Computed properties of HgInAlTe4 (I-4)

The starting structure is that of HgIn2Te4 (I-4), with half of the In replaced by Al in one ordered arrangement.

PBEsol: plane-wave DFT (GPAW), gave the structure
HSE06: hybrid DFT (VASP), at the PBEsol geometry
MACE-MPA-0: machine-learned potential, relaxed for itself

Computing times, on virtual CPUs of a shared server
Method | k-points | One run
PBEsol (GPAW) | 6×6×6 | 3.6 min on 2 CPUs
HSE06 (VASP) | 3×3×3 | not given
MACE-MPA-0 | n/a | under 1 s on 1 CPU
One run is the wall time to compute the 7-atom cell from scratch, at fixed geometry with those k-points, plus any analysis of its bands, orbitals and charges, which differs between methods.

Spin-orbit coupling is left out of the properties listed below, though the crystal holds Hg and Te.

{"space_group": "I-4 (No. 82)", "abc_angstrom": [6.12, 6.12, 12.219], "angles": [90, 90, 90], "sites": [["Al", "2b", 0, 0, 0.5], ["In", "2d", 0.5, 0, 0.25], ["Te", "8g", 0.2056, 0.2664, 0.3654], ["Hg", "2a", 0, 0, 0]]}

Al has 4 Te at 2.64 Å; In has 4 Te at 2.81 Å; Hg has 4 Te at 2.83 Å.

Property | Method and value
Band gap (eV) | PBEsol gives 0.99, HSE06 gives 1.72
Formation energy (eV/atom) | PBEsol gives −0.309, MACE-MPA-0 gives −0.377
Volume per atom (Å³) | PBEsol gives 32.68, MACE-MPA-0 gives 35.37
Bulk modulus (GPa) | MACE-MPA-0 gives 26
Harmonic-mean electron mass (m_e) | PBEsol gives 0.098
Harmonic-mean hole mass (m_e) | PBEsol gives 0.19

In PBEsol the gap is direct; the valence edge is mainly Te p; the conduction edge is mainly Te s and Te p.

At 0 K, MACE-MPA-0 finds no imaginary vibration in a supercell of 56 atoms.